Tetragonal HfNbSe4 from first principles

HfNbSe4 was modelled from HfZrO4 (P-4m2; itself made from ZrO2 by substitution) by replacing Zr by Nb, then replacing O by Se.

VASP relaxed the cell in PBEsol, with PBE PAW potentials (Se, Nb_sv, Hf_pv), a 520 eV cutoff, Gaussian smearing of 0.1 eV. A copy was also relaxed with the machine-learned potential MACE-MPA-0.

Computing times, on virtual CPUs of a shared server
Method | k-points | One run
PBEsol (VASP) | 9×9×6 | 2.7 min on 1 CPU
r2SCAN (VASP) | 9×9×6 | 4.2 min on 2 CPUs
MACE-MPA-0 | n/a | under 1 s on 1 CPU
One run is the wall time to compute the 6-atom cell from scratch, at fixed geometry with those k-points, plus any analysis of its bands, orbitals and charges, which differs between methods.

A machine-learned potential finds that this structure, once disturbed, distorts and gains at least 215 meV per atom. The density of states is a broadened average over interpolated bands, and can be 20% or more from the value at the Fermi level itself.

The crystal is tetragonal (P-4m2). Its primitive cell in fractional coordinates:
a, b, c = 4.499, 4.499, 6.486 Å; α, β, γ = 90°, 90°, 90°
Se 0 0.5 0.2975
Se 0 0.5 0.7836
Se 0.5 0 0.7025
Se 0.5 0 0.2164
Nb 0.5 0.5 0.5
Hf 0 0 0

Property | Method and value
Formation energy (eV/atom) | PBEsol gives −0.702, MACE-MPA-0 gives −0.690
Volume per atom (Å³) | PBEsol gives 21.88, MACE-MPA-0 gives 22.84
Density of states at E_F (states/eV per atom) | PBEsol gives 0.83

It has no band gap in PBEsol, and the states at the Fermi level are mainly Nb d.

At 0 K, MACE-MPA-0 finds it unstable against strain.